Relaxed structures: NbNiAs

Films of NbNiAs with (001) faces were cut to different thicknesses. Each has the bulk's composition, and bare surfaces. The in-plane lattice was held at the bulk's, and all atoms relaxed.

NbNiAs (Pnma), relaxed in r2SCAN:
{"group": "Pnma", "cell": {"a": 6.313, "b": 3.698, "c": 7.264}, "sites": [["As", "4c", 0.2098, 0.75, 0.6188], ["Nb", "4c", 0.0167, 0.25, 0.8365], ["Ni", "4c", 0.1613, 0.25, 0.4252]]}

NbNiAs (Pnma), relaxed in PBEsol:
{"group": "Pnma", "cell": {"a": 6.248, "b": 3.694, "c": 7.211}, "sites": [["As", "4c", 0.2121, 0.75, 0.6185], ["Nb", "4c", 0.0171, 0.25, 0.8338], ["Ni", "4c", 0.1608, 0.25, 0.4266]]}

NbNiAs (Pnma), relaxed in r2SCAN+rVV10:
{"group": "Pnma", "cell": {"a": 6.292, "b": 3.692, "c": 7.237}, "sites": [["As", "4c", 0.2098, 0.75, 0.6184], ["Nb", "4c", 0.0165, 0.25, 0.8357], ["Ni", "4c", 0.1615, 0.25, 0.4252]]}

The (001) surface of NbNiAs (Pnma), 3.6 Å film, relaxed in r2SCAN:
6
Lattice="6.3129 0 0 0 3.6977 0 0 0 15.3967" pbc="T T F"
As 4.432 2.773 6.486
Nb 0.203 0.924 6.798
Ni 2.305 2.773 7.612
Ni 4.008 0.924 7.784
Nb 6.11 2.773 8.599
As 1.881 0.924 8.911

The (001) surface of NbNiAs (Pnma), 3.6 Å film, relaxed in PBEsol:
6
Lattice="6.2484 0 0 0 3.6936 0 0 0 15.3967" pbc="T T F"
As 4.397 2.77 6.479
Nb 0.209 0.923 6.798
Ni 2.275 2.77 7.608
Ni 3.973 0.923 7.789
Nb 6.04 2.77 8.599
As 1.852 0.923 8.917

The (001) surface of NbNiAs (Pnma), 3.6 Å film, relaxed in r2SCAN+rVV10:
6
Lattice="6.2923 0 0 0 3.6912 0 0 0 15.3967" pbc="T T F"
As 4.416 2.768 6.481
Nb 0.208 0.923 6.795
Ni 2.295 2.768 7.609
Ni 3.997 0.923 7.788
Nb 6.084 2.768 8.601
As 1.876 0.923 8.916

The (001) surface of NbNiAs (Pnma), 7.2 Å film, relaxed in r2SCAN:
12
Lattice="6.3129 0 0 0 3.6977 0 0 0 19.0025" pbc="T T F"
As 4.48 2.773 6.548
Nb 0.123 0.924 6.673
Ni 2.308 2.773 7.37
Ni 4.122 0.924 8.151
As 1.798 0.924 8.614
Nb 6.108 2.773 8.756
Nb 2.951 2.773 10.247
As 4.954 0.924 10.389
Ni 0.965 0.924 10.852
Ni 5.465 2.773 11.633
Nb 3.28 0.924 12.329
As 1.323 2.773 12.455

The (001) surface of NbNiAs (Pnma), 7.2 Å film, relaxed in PBEsol:
12
Lattice="6.2484 0 0 0 3.6936 0 0 0 19.0025" pbc="T T F"
As 4.447 2.77 6.57
Nb 0.13 0.923 6.69
Ni 2.269 2.77 7.363
Ni 4.081 0.923 8.151
As 1.774 0.923 8.623
Nb 6.044 2.77 8.787
Nb 2.92 2.77 10.215
As 4.898 0.923 10.379
Ni 0.957 0.923 10.852
Ni 5.394 2.77 11.64
Nb 3.254 0.923 12.313
As 1.322 2.77 12.432

The (001) surface of NbNiAs (Pnma), 7.2 Å film, relaxed in r2SCAN+rVV10:
12
Lattice="6.2923 0 0 0 3.6912 0 0 0 19.0025" pbc="T T F"
As 4.465 2.768 6.553
Nb 0.127 0.923 6.674
Ni 2.297 2.768 7.368
Ni 4.108 0.923 8.154
As 1.791 0.923 8.617
Nb 6.088 2.768 8.763
Nb 2.942 2.768 10.239
As 4.937 0.923 10.386
Ni 0.962 0.923 10.849
Ni 5.443 2.768 11.635
Nb 3.274 0.923 12.328
As 1.319 2.768 12.45

The (001) surface of NbNiAs (Pnma), 10.8 Å film, relaxed in r2SCAN:
18
Lattice="6.3129 0 0 0 3.6977 0 0 0 22.6082" pbc="T T F"
As 4.417 2.773 6.573
Nb 0.088 0.924 6.67
Ni 2.198 2.773 7.255
Ni 4.133 0.924 8.165
As 1.807 0.924 8.584
Nb 6.113 2.773 8.768
Nb 3.027 2.773 10.082
As 4.944 0.924 10.425
Ni 0.976 0.924 10.797
Ni 5.337 2.773 11.811
As 1.369 2.773 12.183
Nb 3.286 0.924 12.526
Nb 0.2 0.924 13.84
As 4.506 2.773 14.024
Ni 2.18 2.773 14.443
Ni 4.115 0.924 15.353
Nb 6.225 2.773 15.938
As 1.896 0.924 16.035

The (001) surface of NbNiAs (Pnma), 10.8 Å film, relaxed in PBEsol:
18
Lattice="6.2484 0 0 0 3.6936 0 0 0 22.6082" pbc="T T F"
As 4.383 2.77 6.603
Nb 0.091 0.923 6.698
Ni 2.169 2.77 7.275
Ni 4.09 0.923 8.179
As 1.777 0.923 8.606
Nb 6.045 2.77 8.807
Nb 2.993 2.77 10.074
As 4.881 0.923 10.433
Ni 0.961 0.923 10.809
Ni 5.288 2.77 11.799
As 1.368 2.77 12.176
Nb 3.256 0.923 12.534
Nb 0.203 0.923 13.801
As 4.472 2.77 14.002
Ni 2.159 2.77 14.429
Ni 4.079 0.923 15.333
Nb 6.157 2.77 15.91
As 1.866 0.923 16.005

The (001) surface of NbNiAs (Pnma), 10.8 Å film, relaxed in r2SCAN+rVV10:
18
Lattice="6.2923 0 0 0 3.6912 0 0 0 22.6082" pbc="T T F"
As 4.401 2.768 6.583
Nb 0.091 0.923 6.676
Ni 2.187 2.768 7.261
Ni 4.119 0.923 8.174
As 1.8 0.923 8.593
Nb 6.093 2.768 8.781
Nb 3.017 2.768 10.082
As 4.928 0.923 10.429
Ni 0.972 0.923 10.8
Ni 5.32 2.768 11.809
As 1.365 2.768 12.179
Nb 3.275 0.923 12.526
Nb 0.199 0.923 13.827
As 4.492 2.768 14.016
Ni 2.173 2.768 14.434
Ni 4.105 0.923 15.347
Nb 6.201 2.768 15.932
As 1.891 0.923 16.025

The (001) surface of NbNiAs (Pnma), 14.4 Å film, relaxed in r2SCAN:
24
Lattice="6.3129 0 0 0 3.6977 0 0 0 26.214" pbc="T T F"
As 4.45 2.773 6.562
Nb 0.112 0.924 6.654
Ni 2.232 2.773 7.244
Ni 4.158 0.924 8.159
As 1.836 0.924 8.562
Nb 6.146 2.773 8.757
Nb 3.048 2.773 10.09
As 4.971 0.924 10.414
Ni 1 0.924 10.773
Ni 5.302 2.773 11.833
As 1.342 2.773 12.156
Nb 3.279 0.924 12.497
Nb 0.122 0.924 13.717
As 4.499 2.773 14.058
Ni 2.145 2.773 14.381
Ni 4.157 0.924 15.441
As 1.815 0.924 15.8
Nb 6.205 2.773 16.124
Nb 2.99 2.773 17.457
As 4.992 0.924 17.652
Ni 1.002 0.924 18.055
Ni 5.389 2.773 18.97
Nb 3.268 0.924 19.56
As 1.294 2.773 19.652

The (001) surface of NbNiAs (Pnma), 14.4 Å film, relaxed in PBEsol:
24
Lattice="6.2484 0 0 0 3.6936 0 0 0 26.214" pbc="T T F"
As 4.416 2.77 6.607
Nb 0.115 0.923 6.695
Ni 2.201 2.77 7.276
Ni 4.116 0.923 8.186
As 1.806 0.923 8.598
Nb 6.076 2.77 8.813
Nb 3.015 2.77 10.094
As 4.909 0.923 10.436
Ni 0.986 0.923 10.798
Ni 5.256 2.77 11.832
As 1.346 2.77 12.162
Nb 3.248 0.923 12.516
Nb 0.124 0.923 13.697
As 4.47 2.77 14.052
Ni 2.132 2.77 14.382
Ni 4.111 0.923 15.416
As 1.785 0.923 15.778
Nb 6.139 2.77 16.12
Nb 2.952 2.77 17.401
As 4.93 0.923 17.616
Ni 0.991 0.923 18.028
Ni 5.325 2.77 18.938
Nb 3.24 0.923 19.519
As 1.292 2.77 19.607

The (001) surface of NbNiAs (Pnma), 14.4 Å film, relaxed in r2SCAN+rVV10:
24
Lattice="6.2923 0 0 0 3.6912 0 0 0 26.214" pbc="T T F"
As 4.436 2.768 6.579
Nb 0.115 0.923 6.667
Ni 2.222 2.768 7.256
Ni 4.145 0.923 8.174
As 1.829 0.923 8.577
Nb 6.126 2.768 8.778
Nb 3.039 2.768 10.096
As 4.955 0.923 10.425
Ni 0.996 0.923 10.781
Ni 5.285 2.768 11.837
As 1.338 2.768 12.157
Nb 3.267 0.923 12.503
Nb 0.121 0.923 13.711
As 4.485 2.768 14.057
Ni 2.139 2.768 14.377
Ni 4.142 0.923 15.433
As 1.809 0.923 15.789
Nb 6.185 2.768 16.118
Nb 2.98 2.768 17.436
As 4.975 0.923 17.637
Ni 0.999 0.923 18.04
Ni 5.368 2.768 18.958
Nb 3.261 0.923 19.547
As 1.29 2.768 19.635
